Ba2ZnCd3Ge4 (C222)

Ba2ZnCd3Ge4 was built from BaMg2Ge2 (I4/mmm) by replacing 75% of the Mg by Cd in an ordered pattern, then replacing Mg by Zn.

The geometry is from r2SCAN (our DFT code, 500 eV cutoff) under symmetry constraints. Values from PBEsol (our DFT code), the machine-learned potential PET-MAD-S 1.6 and vdW-DF3-opt1 (Quantum ESPRESSO) follow a separate relaxation.

Computing times, on virtual CPUs of a shared AMD EPYC server
Method | k-points | One run
r2SCAN (our DFT code) | 5×5×5 | 2.6 min on 1 CPU
PBEsol (our DFT code) | 5×5×5 | 1.7 min on 1 CPU
vdW-DF3-opt1 (Quantum ESPRESSO) | 5×5×5 | not given
r2SCAN+SOC (our DFT code) | 5×5×5 | 3 min on 2 CPUs
HSE06 (our DFT code) | 5×5×5 | 98 s on 6 CPUs
PET-MAD-S 1.6 | n/a | under 1 s on 1 CPU
One run is the wall time to compute the 10-atom cell from scratch, at fixed geometry with those k-points, plus any analysis of its bands, orbitals and charges, which differs between methods.

r2SCAN: This metal's phonons change too much with the k-mesh or smearing to give. vdW-DF3-opt1 is a nonlocal van der Waals functional of the third generation, whose exchange and kernel were fitted together to molecular dimers. The density of states is a broadened average over interpolated bands, and can be 20% or more from the value at the Fermi level itself.

The crystal is orthorhombic (C222). Its primitive cell in extended XYZ format, in Å:
10
Lattice="3.3418 5.7524 0 0 0 6.6697 3.0596 -5.6243 0" pbc="T T T"
Cd 3.201 0.064 1.667
Cd 1.53 -2.812 5.002
Cd 1.53 -2.812 1.667
Zn 3.201 0.064 5.002
Ge 5.27 0.713 3.401
Ge 3.661 -2.055 6.604
Ge 2.74 2.183 6.604
Ge 1.132 -0.585 3.401
Ba 0 0 6.665
Ba 1.671 2.876 3.339

Formation energy (eV/atom): r2SCAN gives −0.417, PBEsol gives −0.398, PET-MAD-S 1.6 gives −0.422, vdW-DF3-opt1 gives −0.406
Volume per atom (Å³): r2SCAN gives 24.27, PBEsol gives 23.45, PET-MAD-S 1.6 gives 24.20, vdW-DF3-opt1 gives 23.68
Bulk modulus (GPa): PBEsol gives 55, PET-MAD-S 1.6 gives 49
Density of states at E_F (states/eV per atom): r2SCAN gives 0.19, PBEsol gives 0.25, vdW-DF3-opt1 gives 0.24

It has no band gap in r2SCAN. It has none in HSE06 either.

At 0 K, r2SCAN finds no imaginary vibration at the zone centre.